Relaxed structures from a DFT study of interstitial As in ZnSe (F-43m)

They can include metastable forms and reference structures, such as a clean host or a free molecule. Learned potentials proposed many of the starting structures, and made any amorphous part.

A periodic cell (AsSe27Zn27, charge -3), relaxed in r2SCAN:
55
Lattice="-8.4998 0 8.4998 0 8.4998 8.4998 -8.4998 8.4998 0" pbc="T T T"
Zn -2.841 2.844 0.053
Zn -5.719 5.712 0.097
Zn -2.817 0.068 2.822
Zn -0.054 2.842 2.842
Zn -8.398 5.71 2.786
Zn -5.706 8.402 2.796
Se -4.25 4.263 4.25
Se -7.103 7.094 4.275
Se -9.912 9.91 4.267
Zn -5.682 0.075 5.683
Zn -2.832 2.84 5.671
Zn -8.454 2.854 5.652
Zn -5.68 5.692 5.685
Zn -0.091 5.702 5.712
Zn -2.812 8.421 5.69
Zn -8.523 8.493 5.701
Se -9.96 7.025 7.042
Se -7.095 4.26 7.096
Se -4.265 7.094 7.11
Se -12.735 9.911 7.093
Se -7.072 9.903 7.079
Se -9.905 12.722 7.098
Zn -5.664 2.841 8.447
Zn -2.786 5.704 8.415
Zn -8.506 0.06 8.494
Zn -8.496 5.715 8.504
Zn -11.299 8.494 8.48
Zn -5.702 8.487 8.53
Zn -8.501 11.3 8.501
Se -12.697 12.769 9.574
Se -9.903 4.26 9.907
Se -12.729 7.094 9.894
Se -15.574 9.933 9.928
Se -9.922 9.905 9.931
Se -4.261 9.906 9.914
Se -7.095 12.721 9.904
Se -9.896 15.61 9.902
Se -7.028 7.014 9.978
Zn -11.319 5.693 11.318
Zn -8.474 8.49 11.302
Zn -5.671 11.337 11.327
Zn -11.382 11.363 11.372
Zn -14.048 14.056 11.456
Se -9.895 7.094 12.735
Se -12.763 9.476 12.736
Se -7.089 9.912 12.739
Se -9.566 12.786 12.684
As -12.734 12.616 12.771
Se -15.925 12.765 12.81
Se -12.746 15.889 12.758
Zn -14.12 11.356 14.129
Zn -11.438 14.069 14.07
Se -9.933 9.942 15.563
Se -15.602 15.611 15.599
Se -12.811 12.78 15.947

A periodic cell (AsSe27Zn27, charge -1), relaxed in r2SCAN:
55
Lattice="-8.4998 0 8.4998 0 8.4998 8.4998 -8.4998 8.4998 0" pbc="T T T"
Zn -0.226 0.346 0.218
Zn -8.493 11.273 2.782
Zn -2.981 0.018 2.982
Se -4.208 4.235 4.214
Se -7.056 7.051 4.188
Se -9.904 9.887 4.232
Zn -8.473 2.898 5.608
Zn -5.615 5.678 5.617
Zn -8.478 8.466 5.623
Zn -11.281 11.334 5.632
Zn -5.692 0.264 5.697
Se -7.045 4.265 7.047
Se -9.904 7.038 7.036
Se -7.042 9.85 7.044
Se -9.875 12.685 7
Se -4.184 7.05 7.062
Se -12.676 9.981 7.09
Se -8.112 15.258 8.109
Zn -8.446 11.325 8.447
Zn -5.612 2.898 8.475
Zn -8.479 5.669 8.479
Zn -11.305 8.477 8.456
Zn -5.623 8.466 8.479
Zn -2.782 11.277 8.495
Zn -11.2 14.175 8.472
Se -9.884 4.218 9.888
Se -12.709 7.036 9.855
Se -7.034 7.038 9.907
Se -9.861 9.877 9.865
Se -4.229 9.887 9.906
Se -15.493 9.962 9.903
Se -12.673 12.739 9.882
Se -6.99 12.682 9.873
Se -10.137 15.606 10.146
Zn -8.461 14.171 11.199
Zn -11.3 5.665 11.299
Zn -14.131 8.45 11.267
Zn -8.456 8.476 11.306
Zn -11.286 11.293 11.286
Zn -5.626 11.335 11.283
Zn -14.127 14.092 11.328
Se -15.536 12.569 12.635
Se -9.853 7.035 12.712
Se -12.683 9.834 12.686
Se -7.085 9.98 12.678
Se -9.878 12.741 12.671
Se -12.788 15.523 12.788
Zn -11.268 8.45 14.132
Zn -14.104 11.255 14.105
Zn -16.875 14.123 14.062
Zn -11.325 14.093 14.122
As -14.908 15.205 14.909
Se -9.904 9.967 15.491
Se -12.627 12.567 15.532
Zn -14.056 14.122 16.87

A periodic cell (AsSe27Zn27, charge +1), relaxed in r2SCAN:
55
Lattice="-8.4998 0 8.4998 0 8.4998 8.4998 -8.4998 8.4998 0" pbc="T T T"
Zn -2.91 2.907 0.048
As -7.552 7.677 0.537
Zn -0.047 2.806 2.815
Zn -5.695 2.922 2.839
Zn -8.493 5.745 2.788
Zn -3.041 0.129 2.992
Se -7.083 7.114 4.241
Se -4.228 4.285 4.251
Se -9.93 9.931 4.265
Zn -5.535 0.202 5.579
Zn -8.468 2.896 5.624
Zn -11.315 5.684 5.641
Zn -5.684 5.684 5.64
Zn -2.92 8.492 5.597
Zn -5.683 11.33 5.647
Zn -2.758 2.95 5.671
Zn -8.501 8.515 5.669
Se -7.086 4.262 7.069
Se -9.906 7.079 7.064
Se -4.291 7.099 7.074
Se -7.094 9.932 7.072
Se -12.64 9.975 7.067
Se -9.872 12.85 7.125
Zn -5.628 2.851 8.39
Zn -1.123 8.437 8.431
Zn -13.967 5.588 8.536
Zn -2.992 5.594 8.485
Zn -8.498 5.688 8.489
Zn -11.271 8.516 8.494
Zn -5.7 8.529 8.502
Zn -8.487 11.357 8.492
Se -9.898 4.24 9.904
Se -12.626 7.075 9.933
Se -7.1 7.096 9.913
Se -15.439 9.921 9.91
Se -9.893 9.947 9.912
Se -4.314 9.97 9.929
Se -12.829 12.684 9.929
Se -7.079 12.794 9.879
Se -10.382 15.449 10.194
Zn -5.712 5.666 11.31
Zn -8.492 8.537 11.324
Zn -11.312 11.361 11.321
Zn -11.248 5.674 11.373
Zn -14.06 8.466 11.367
Se -12.75 9.948 12.72
Se -7.082 9.964 12.736
Se -15.606 12.71 12.715
Se -9.897 12.777 12.719
Se -9.871 7.124 12.785
Se -12.83 15.553 12.784
Zn -16.948 14.201 14.154
Se -10.125 10.086 15.435
Se -15.183 15.488 15.373
Se -12.717 12.715 15.523

A periodic cell (AsSe27Zn27, charge +3), relaxed in r2SCAN:
55
Lattice="-8.4998 0 8.4998 0 8.4998 8.4998 -8.4998 8.4998 0" pbc="T T T"
Zn -5.578 2.799 2.926
Zn -2.96 0.148 2.956
Zn -8.472 5.665 3.014
Se -4.26 4.337 4.244
Se -7.078 7.171 4.244
Se -9.904 9.955 4.25
Zn -5.55 0.145 5.545
Zn -2.944 2.799 5.559
Zn -8.408 2.968 5.643
Zn -11.302 5.721 5.698
Zn -5.675 5.768 5.658
Zn -8.507 8.542 5.689
Se -7.074 4.362 7.076
Se -9.918 7.139 7.084
Se -4.259 7.165 7.071
Se -7.065 9.943 7.063
Se -12.752 9.956 7.097
Se -9.931 12.766 7.07
Zn -5.621 2.99 8.409
As -8.467 0.212 8.532
Zn -13.982 5.662 8.523
Zn -3.025 5.663 8.457
Zn -8.502 5.761 8.499
Zn -11.314 8.542 8.494
Zn -5.697 8.539 8.503
Zn -8.504 11.214 8.497
Zn -8.506 14.177 8.493
Zn -11.357 2.965 8.595
Se -9.925 4.362 9.928
Se -7.082 7.133 9.919
Se -12.757 7.168 9.921
Se -9.937 9.941 9.935
Se -4.255 9.952 9.9
Se -7.076 12.773 9.921
Se -15.539 10.146 9.958
Se -12.767 12.766 9.952
Se -10.013 15.487 9.995
Zn -5.694 5.726 11.307
Zn -11.346 5.766 11.328
Zn -8.498 8.538 11.305
Zn -14.156 8.568 11.342
Zn -11.333 11.365 11.338
Zn -8.592 2.984 11.375
Se -9.929 7.162 12.741
Se -7.103 9.952 12.749
Se -15.549 12.761 12.728
Se -12.738 9.959 12.759
Se -9.939 12.755 12.783
Se -12.746 15.577 12.754
Zn -8.543 5.657 13.972
Zn -11.337 8.544 14.161
Zn -14.16 11.364 14.164
Se -15.497 15.475 15.478
Se -9.923 10.079 15.581
Se -12.713 12.75 15.559

A periodic cell (AsSe27Zn27, charge -2, atomic moments summing to 0.7 μB), relaxed in r2SCAN:
55
Lattice="-8.4998 0 8.4998 0 8.4998 8.4998 -8.4998 8.4998 0" pbc="T T T"
Zn -2.851 2.847 0.012
Zn -5.738 5.694 0.063
Zn -2.791 0.124 2.791
Zn -0.023 2.842 2.842
Zn -8.425 5.694 2.762
Zn -5.703 8.388 2.798
Se -4.252 4.242 4.25
Se -7.106 7.061 4.265
Se -9.89 9.927 4.268
Zn -5.711 0.126 5.71
Zn -8.483 2.849 5.651
Zn -5.676 5.668 5.677
Zn -0.065 5.677 5.721
Zn -2.815 8.4 5.688
Zn -8.516 8.487 5.681
Zn -11.332 11.332 5.672
Se -7.088 4.239 7.093
Se -9.938 7.038 7.063
Se -4.261 7.058 7.11
Se -12.735 9.929 7.116
Se -7.074 9.878 7.081
Se -9.909 12.716 7.101
Zn -2.783 5.678 8.45
Zn -8.509 0.055 8.492
Zn -5.659 2.842 8.487
Zn -8.493 5.678 8.509
Zn -11.318 8.488 8.487
Zn -5.687 8.474 8.525
Zn -8.501 11.29 8.5
Se -12.673 12.734 9.682
Se -9.913 4.239 9.908
Se -12.739 7.06 9.89
Se -15.573 9.917 9.932
Se -9.92 9.88 9.93
Se -4.265 9.925 9.888
Se -7.094 12.715 9.9
Se -9.904 15.613 9.901
Se -7.039 7.016 9.967
Zn -11.328 5.668 11.321
Zn -8.478 8.475 11.318
Zn -5.674 11.33 11.325
Zn -11.377 11.3 11.393
Zn -14.047 14.183 11.467
Se -9.896 7.058 12.739
Se -12.764 9.551 12.739
Se -7.111 9.926 12.735
Se -9.636 12.752 12.65
Se -15.835 12.735 12.83
As -12.711 12.766 12.792
Se -12.746 15.999 12.756
Zn -14.12 11.301 14.115
Zn -11.415 14.224 14.073
Se -9.941 9.929 15.556
Se -15.604 15.614 15.592
Se -12.848 12.751 15.851

A periodic cell (AsSe27Zn27, atomic moments summing to 0.6 μB), relaxed in r2SCAN:
55
Lattice="-8.4998 0 8.4998 0 8.4998 8.4998 -8.4998 8.4998 0" pbc="T T T"
Zn -0.195 0.296 0.225
Zn -5.621 2.825 2.826
Zn -0.013 2.783 2.771
Zn -2.883 0.041 2.867
Se -4.217 4.252 4.223
Se -7.071 7.058 4.211
Se -9.904 9.901 4.227
Zn -5.557 0.287 5.616
Zn -2.794 2.848 5.621
Zn -8.473 2.866 5.645
Zn -5.637 5.675 5.632
Zn -8.487 8.488 5.63
Se -9.906 7.051 7.036
Se -7.055 9.879 7.048
Se -9.898 12.681 7.037
Se -7.057 4.259 7.058
Se -4.213 7.055 7.072
Se -12.656 9.989 7.105
Se -7.904 15.243 7.955
Zn -11.305 2.814 8.495
Zn -5.633 2.883 8.47
Zn -8.486 5.672 8.474
Zn -11.298 8.472 8.466
Zn -5.641 8.487 8.477
Zn -8.47 11.301 8.472
Zn -5.61 14.07 8.492
Zn -11.278 14.152 8.475
Se -9.896 4.236 9.885
Se -12.728 7.048 9.866
Se -7.043 7.047 9.896
Se -15.501 9.949 9.917
Se -9.877 9.866 9.894
Se -4.239 9.909 9.893
Se -12.688 12.719 9.887
Se -7.043 12.66 9.936
Se -10.038 15.584 10.039
Zn -11.3 5.671 11.306
Zn -14.139 8.456 11.302
Zn -8.454 8.466 11.311
Zn -11.298 11.288 11.301
Zn -14.129 14.113 11.291
Zn -8.488 14.146 11.291
Se -15.551 12.596 12.623
Se -9.853 7.04 12.739
Se -12.697 9.847 12.715
Se -7.087 9.957 12.701
Se -9.894 12.715 12.712
Se -12.703 15.543 12.675
Zn -11.29 8.449 14.149
Zn -14.128 11.28 14.115
Zn -16.945 14.029 14.055
Zn -11.316 14.134 14.114
As -14.793 15.187 14.746
Se -9.919 9.944 15.533
Se -12.682 12.651 15.55

A periodic cell (AsSe27Zn27, charge +2, atomic moments summing to 0.6 μB), relaxed in r2SCAN:
55
Lattice="-8.4998 0 8.4998 0 8.4998 8.4998 -8.4998 8.4998 0" pbc="T T T"
Zn -2.891 2.908 0.016
As -7.442 7.674 0.685
Zn -5.666 2.908 2.826
Zn -0.088 2.867 2.866
Zn -8.464 5.64 2.879
Zn -3.03 0.119 2.968
Se -4.23 4.281 4.24
Se -7.083 7.118 4.232
Se -9.931 9.915 4.253
Zn -5.552 0.187 5.577
Zn -8.416 2.909 5.608
Zn -2.782 2.918 5.649
Zn -11.313 5.708 5.642
Zn -5.667 5.688 5.63
Zn -0.023 5.666 5.641
Zn -2.908 8.477 5.592
Zn -8.502 8.519 5.674
Zn -5.706 11.334 5.653
Se -7.08 4.283 7.064
Se -9.908 7.088 7.063
Se -4.282 7.105 7.068
Se -7.096 9.932 7.072
Se -12.657 9.959 7.061
Se -9.898 12.808 7.112
Zn -5.609 2.879 8.36
Zn -3 5.572 8.444
Zn -13.969 5.571 8.514
Zn -8.497 5.702 8.484
Zn -11.275 8.523 8.487
Zn -5.701 8.528 8.493
Zn -1.147 8.504 8.549
Zn -8.495 11.347 8.488
Se -9.901 4.25 9.885
Se -12.656 7.085 9.922
Se -7.1 7.105 9.902
Se -9.897 9.942 9.907
Se -15.463 9.957 9.905
Se -4.288 9.961 9.898
Se -12.826 12.698 9.931
Se -7.075 12.791 9.874
Se -10.294 15.414 10.155
Zn -5.721 5.685 11.298
Zn -8.493 8.534 11.312
Zn -11.318 11.349 11.297
Zn -11.268 5.666 11.357
Zn -14.041 8.489 11.4
Se -12.74 9.967 12.741
Se -7.075 9.959 12.715
Se -15.603 12.741 12.729
Se -9.921 12.747 12.742
Se -9.884 7.118 12.759
Se -12.827 15.559 12.772
Se -10.056 10.046 15.437
Se -15.315 15.545 15.446
Se -12.718 12.726 15.504

A periodic cell (AsSe27Zn27, charge +3), relaxed in r2SCAN:
55
Lattice="-8.4998 0 8.4998 0 8.4998 8.4998 -8.4998 8.4998 0" pbc="T T T"
Zn -0.023 0.021 0.025
Zn -2.749 2.759 0.04
Zn -5.754 5.754 0.065
Zn -2.731 0.075 2.732
Zn -0.042 2.756 2.748
Zn -8.46 5.707 2.819
Zn -5.712 8.467 2.826
Zn -5.659 2.86 2.863
Zn -2.859 5.668 2.862
Se -4.259 4.259 4.262
Se -7.088 7.08 4.277
Se -9.922 9.929 4.27
Zn -8.508 8.499 5.639
Zn -5.733 0.041 5.735
Zn -8.465 2.814 5.708
Zn -2.861 2.861 5.659
Zn -5.667 5.667 5.668
Zn -2.822 8.468 5.712
Zn -11.015 5.822 5.757
Zn -0.054 5.75 5.751
Zn -5.819 11.02 5.809
Se -7.085 4.263 7.088
Se -4.271 7.079 7.089
Se -12.752 9.924 7.074
Se -9.932 12.748 7.073
Se -9.857 7.197 7.217
Se -7.214 9.834 7.222
Zn -5.706 2.813 8.463
Zn -8.496 5.626 8.501
Zn -2.813 5.706 8.459
Zn -5.632 8.496 8.509
Zn -11.414 8.561 8.56
Zn -8.557 11.416 8.559
Se -9.927 4.269 9.93
Se -12.754 7.077 9.94
Se -7.209 7.196 9.866
Se -15.571 9.903 9.912
Se -9.93 9.926 9.933
Se -4.267 9.929 9.924
Se -7.073 12.748 9.94
Se -12.758 12.751 9.888
Se -9.908 15.563 9.912
Zn -5.757 5.809 11.025
Zn -11.305 11.313 11.299
Zn -8.559 8.562 11.415
Se -9.933 7.076 12.757
Se -12.765 9.893 12.771
Se -7.072 9.924 12.756
Se -15.553 12.757 12.809
Se -9.89 12.751 12.762
Se -12.766 15.543 12.778
As -12.972 12.935 12.991
Se -9.909 9.903 15.576
Se -12.804 12.763 15.562
Se -15.61 15.613 15.614

A periodic cell (AsSe27Zn27, charge +3), relaxed in r2SCAN:
55
Lattice="-8.4998 0 8.4998 0 8.4998 8.4998 -8.4998 8.4998 0" pbc="T T T"
Zn -2.844 5.693 2.859
Zn -8.6 11.295 2.953
Se -4.23 4.218 4.223
Se -7.052 7.051 4.22
Se -9.911 9.839 4.251
Zn -2.761 2.871 5.607
Zn -5.546 5.724 5.601
Zn -8.401 8.504 5.63
Zn -0.016 5.69 5.698
Zn -5.615 11.293 5.692
Se -12.566 9.739 6.91
Se -9.931 7.114 6.96
Se -6.992 4.183 7.1
Se -4.218 7.091 7.069
Se -7.064 9.905 7.08
Se -9.883 12.718 7.083
Zn -13.884 11.03 8.284
Zn -2.756 5.724 8.406
Zn -8.678 5.815 8.435
Zn -11.267 8.442 8.528
Zn -5.61 8.525 8.451
Zn -8.458 11.331 8.499
Zn -2.845 11.291 8.455
Zn -5.648 14.141 8.496
As -6.893 4.154 9.71
Se -9.903 4.229 9.895
Se -12.723 7.056 9.89
Se -7.059 7.051 9.895
Se -15.526 9.912 9.876
Se -9.884 9.895 9.89
Se -4.236 9.907 9.906
Se -12.75 12.698 9.854
Se -7.053 12.729 9.898
Se -9.871 15.553 9.901
Zn -2.795 8.499 11.24
Zn -5.656 11.332 11.301
Zn -8.454 14.135 11.299
Zn -14.072 8.451 11.364
Zn -8.534 8.518 11.376
Zn -11.281 11.24 11.377
Zn -14.12 14.313 11.521
Se -9.896 7.059 12.746
Se -7.045 9.895 12.729
Se -9.878 12.725 12.721
Se -12.725 9.891 12.761
Se -15.557 12.73 12.76
Se -12.63 15.61 12.768
Zn -5.689 8.441 14.117
Zn -11.3 8.481 14.146
Zn -8.542 11.232 14.117
Zn -11.311 14.076 14.144
Se -9.913 9.89 15.573
Se -12.728 12.738 15.576
Se -15.545 15.555 15.576
Zn -8.516 8.455 16.921

A periodic cell (AsSe27Zn27, charge +2, atomic moments summing to 0.6 μB), relaxed in r2SCAN:
55
Lattice="-8.4998 0 8.4998 0 8.4998 8.4998 -8.4998 8.4998 0" pbc="T T T"
Zn -2.841 0.003 2.84
Zn -8.501 5.684 2.853
Zn -5.695 8.56 2.894
As -2.118 4.592 4.044
Se -7.093 7.115 4.259
Se -9.947 9.951 4.264
Se -4.397 4.134 4.574
Zn -2.925 8.526 5.701
Zn -8.477 8.56 5.675
Zn -5.74 5.845 5.795
Zn -8.441 14.13 5.771
Zn -11.313 11.158 5.962
Se -7.051 4.217 7.017
Se -9.917 7.122 7.043
Se -7.064 9.94 7.106
Se -4.224 7.107 7.164
Se -12.839 9.827 7.166
Se -9.897 12.726 7.219
Zn -8.351 5.777 8.308
Zn -5.705 14.116 8.444
Zn -5.691 2.861 8.533
Zn -11.309 8.519 8.482
Zn -0.034 8.504 8.511
Zn -5.631 8.576 8.533
Zn -8.438 11.309 8.589
Zn -11.336 14.177 8.588
Se -9.707 4.183 9.608
Se -12.866 7.152 9.825
Se -7.032 7.079 9.887
Se -15.592 9.898 9.913
Se -9.93 9.897 9.941
Se -4.192 9.972 9.932
Se -12.76 12.732 9.935
Se -7.049 12.764 9.971
Se -9.907 15.597 9.951
Zn -11.071 5.923 10.529
Zn -8.406 8.539 11.223
Zn -16.945 11.321 11.325
Zn -5.667 11.303 11.321
Zn -11.331 11.355 11.346
Zn -14.144 14.173 11.334
Se -7.088 9.883 12.745
Se -15.587 12.765 12.749
Se -9.91 12.753 12.741
Se -12.75 15.587 12.744
Se -9.962 7.054 12.753
Se -12.75 9.933 12.752
Zn -5.685 8.46 14.143
Zn -8.518 11.334 14.123
Zn -11.321 14.184 14.135
Zn -14.171 11.347 14.168
Se -9.898 9.871 15.522
Se -12.744 12.767 15.547
Se -15.6 15.591 15.603
Zn -11.348 11.295 16.872

A periodic cell (AsSe27Zn27, charge +2, atomic moments summing to 0.6 μB), relaxed in r2SCAN:
55
Lattice="-8.4998 0 8.4998 0 8.4998 8.4998 -8.4998 8.4998 0" pbc="T T T"
Zn -5.664 2.824 2.887
Zn -2.791 5.611 2.891
Se -4.231 4.233 4.289
Se -7.103 7.047 4.307
As -7.008 9.506 4.277
Se -9.869 9.858 4.308
Zn -5.573 5.66 5.75
Zn -2.831 8.434 5.681
Zn -11.308 11.361 5.722
Zn -8.519 14.125 5.688
Zn -5.706 11.361 5.851
Zn -8.665 8.48 6.043
Se -7.102 4.268 7.032
Se -12.709 9.874 7.046
Se -4.252 7.109 7.14
Se -9.904 12.736 7.141
Se -9.988 6.943 7.191
Se -7.122 9.914 7.353
Zn -5.591 2.897 8.343
Zn -11.328 8.506 8.508
Zn -2.831 11.266 8.529
Zn -5.714 14.119 8.482
Zn -11.332 14.174 8.513
Zn -8.455 5.612 8.559
Zn -5.639 8.454 8.649
Zn -8.573 11.391 8.676
Se -15.567 9.934 9.657
Se -9.918 4.194 9.925
Se -12.671 6.948 9.852
Se -12.763 12.741 9.887
Se -9.913 15.61 9.891
Se -7.095 7.027 9.984
Se -9.949 9.87 9.985
Se -4.224 9.906 9.997
Se -7.068 12.767 9.998
Zn -13.954 8.58 10.896
Zn -8.462 2.831 11.227
Zn -11.334 11.384 11.282
Zn -14.14 14.135 11.349
Zn -8.586 14.167 11.281
Zn -8.496 8.478 11.378
Zn -11.327 16.948 11.357
Se -12.775 9.869 12.726
Se -9.929 12.736 12.745
Se -9.912 7.04 12.773
Se -7.078 9.89 12.766
Se -15.572 12.688 12.77
Se -12.744 15.544 12.763
Zn -8.5 11.32 14.136
Zn -11.368 14.117 14.148
Zn -14.164 16.978 14.155
Se -9.95 9.915 15.534
Se -15.567 15.526 15.549
Se -12.728 12.707 15.633
Zn -8.538 8.447 16.866

A periodic cell (AsSe27Zn27, atomic moments summing to 0.5 μB), relaxed in r2SCAN:
55
Lattice="-8.4998 0 8.4998 0 8.4998 8.4998 -8.4998 8.4998 0" pbc="T T T"
Zn -2.82 2.803 0.016
Zn -0.086 0.111 0.088
Zn -2.753 0.099 2.757
Zn -5.635 2.869 2.82
Zn -5.667 8.467 2.83
Zn -8.512 11.294 2.824
Se -4.243 4.263 4.246
Se -7.093 7.054 4.241
Se -9.908 9.906 4.268
Zn -2.818 2.867 5.637
Zn -5.668 0.548 5.666
Zn -8.514 2.873 5.697
Zn -5.665 5.676 5.669
Zn -8.504 8.467 5.668
Zn -2.827 8.468 5.671
Zn -5.666 11.296 5.668
Zn -8.548 14.06 5.669
Se -7.089 4.264 7.094
Se -9.94 7.042 7.067
Se -4.236 7.054 7.099
Se -7.081 9.867 7.087
Se -9.948 12.664 7.108
Se -12.667 10.046 7.164
Zn -5.692 2.87 8.516
Zn -8.514 5.678 8.515
Zn -11.352 8.456 8.484
Zn -5.664 8.468 8.509
Zn -8.508 11.277 8.51
Zn -11.321 14.138 8.513
Zn -5.672 14.067 8.54
Se -9.914 4.231 9.921
Se -12.769 7.041 9.895
Se -7.064 7.042 9.943
Se -9.92 9.841 9.915
Se -15.564 9.909 9.926
Se -4.263 9.91 9.912
Se -12.726 12.67 9.892
Se -7.102 12.668 9.947
Se -9.917 15.575 9.923
Zn -11.322 5.676 11.321
Zn -8.491 8.458 11.344
Zn -11.325 11.277 11.326
Zn -14.163 14.064 11.297
Zn -8.507 14.14 11.323
Se -12.377 15.328 12.377
Se -7.167 10.046 12.668
Se -15.61 12.66 12.727
Se -9.887 12.672 12.727
Se -9.894 7.043 12.77
Se -12.748 9.866 12.753
Zn -11.292 14.069 14.157
As -14.199 15.284 14.188
Se -9.924 9.914 15.569
Se -12.721 12.664 15.61
Se -16.002 15.299 15.996

A periodic cell (AsSe64Zn64, charge -1), relaxed in r2SCAN:
129
Lattice="-11.333 0 11.333 0 11.333 11.333 -11.333 11.333 0" pbc="T T T"
Zn -2.884 2.891 0.039
Zn -0.345 0.391 0.342
Zn -5.686 8.509 2.823
Zn -8.535 11.311 2.786
Zn -5.714 2.853 2.87
Zn -0.038 2.889 2.883
Zn -2.861 5.695 2.861
Zn -3.04 0.124 3.039
Se -7.094 7.084 4.242
Se -9.939 9.92 4.229
Se -4.271 4.261 4.271
Se -12.78 12.796 4.302
Zn -8.505 8.514 5.642
Zn -11.351 16.91 5.611
Zn -8.505 2.873 5.672
Zn -2.871 2.852 5.713
Zn -5.671 5.703 5.671
Zn -2.822 8.508 5.687
Zn -11.353 11.329 5.658
Zn -8.485 14.114 5.652
Se -7.088 4.282 7.088
Se -9.924 7.102 7.073
Se -4.242 7.083 7.094
Se -12.767 9.916 7.083
Se -7.077 9.909 7.078
Se -9.92 12.726 7.079
Se -15.614 12.756 7.103
Se -12.758 15.561 7.092
Zn -8.471 0.157 8.472
Zn -11.336 2.891 8.504
Zn -5.672 2.873 8.505
Zn -8.499 5.708 8.499
Zn -11.344 8.508 8.498
Zn -5.642 8.513 8.505
Zn -14.195 11.334 8.5
Zn -8.497 11.32 8.496
Zn -2.787 11.312 8.534
Zn -5.652 14.114 8.485
Zn -11.332 14.152 8.5
Zn -8.47 16.94 8.469
Zn -14.163 16.978 8.514
Se -9.923 4.298 9.923
Se -12.764 7.09 9.915
Se -7.073 7.102 9.924
Se -15.61 9.902 9.904
Se -9.919 9.912 9.92
Se -4.228 9.92 9.939
Se -12.756 12.733 9.914
Se -7.08 12.726 9.92
Se -18.4 12.819 9.938
Se -15.582 15.581 9.927
Se -9.909 15.558 9.909
Se -12.749 18.375 9.871
Se -11.002 20.994 10.994
Zn -8.503 2.891 11.336
Zn -14.191 8.504 11.333
Zn -8.498 8.508 11.344
Zn -17.026 11.324 11.321
Zn -11.338 11.329 11.338
Zn -14.162 14.161 11.337
Zn -8.501 14.153 11.331
Zn -16.981 17.019 11.341
Zn -11.318 17.013 11.317
Zn -14.062 19.887 11.338
Zn -11.352 5.693 11.351
Zn -5.658 11.329 11.352
Zn -5.611 16.911 11.351
Se -18.435 9.893 12.722
Se -15.583 12.731 12.739
Se -12.74 15.578 12.74
Se -15.551 18.426 12.73
Se -9.87 18.376 12.747
Se -12.775 4.282 12.775
Se -15.595 7.077 12.753
Se -9.915 7.09 12.765
Se -12.75 9.902 12.751
Se -7.082 9.916 12.767
Se -9.914 12.734 12.756
Se -4.303 12.796 12.78
Se -21.245 12.876 12.822
Se -18.396 15.601 12.756
Se -7.093 15.562 12.758
Se -13.053 21.327 13.053
Zn -11.338 19.888 14.061
Zn -11.333 8.504 14.191
Zn -14.166 11.328 14.166
Zn -8.5 11.334 14.194
Zn -16.995 14.151 14.16
Zn -11.337 14.162 14.162
Zn -19.822 17.003 14.172
Zn -14.159 17 14.158
Zn -8.514 16.98 14.162
Zn -16.992 19.806 14.152
Se -12.731 18.427 15.55
Se -12.752 7.077 15.596
Se -15.576 9.896 15.577
Se -9.904 9.902 15.609
Se -18.413 12.709 15.552
Se -12.738 12.731 15.583
Se -7.103 12.756 15.614
Se -21.22 15.552 15.573
Se -15.567 15.562 15.568
Se -9.926 15.582 15.582
Se -18.396 18.398 15.578
Se -15.664 21.223 15.664
Zn -16.988 11.325 16.987
Zn -11.321 11.324 17.025
Zn -14.161 14.151 16.995
Zn -16.989 16.969 16.989
Zn -11.342 17.02 16.979
Zn -19.816 19.798 17.027
Zn -14.152 19.807 16.992
Zn -17.025 22.656 17.024
Se -21.218 18.234 18.289
Se -12.721 9.894 18.437
Se -15.553 12.709 18.413
Se -9.938 12.818 18.401
Se -18.386 15.514 18.386
Se -12.755 15.601 18.396
Se -15.577 18.398 18.395
Se -18.392 21.235 18.392
Zn -22.567 19.737 19.722
Zn -14.172 17.002 19.821
Zn -17.026 19.798 19.814
As -20.657 20.837 20.66
Se -12.825 12.879 21.244
Se -15.574 15.553 21.22
Se -18.286 18.232 21.216
Zn -19.717 19.734 22.567
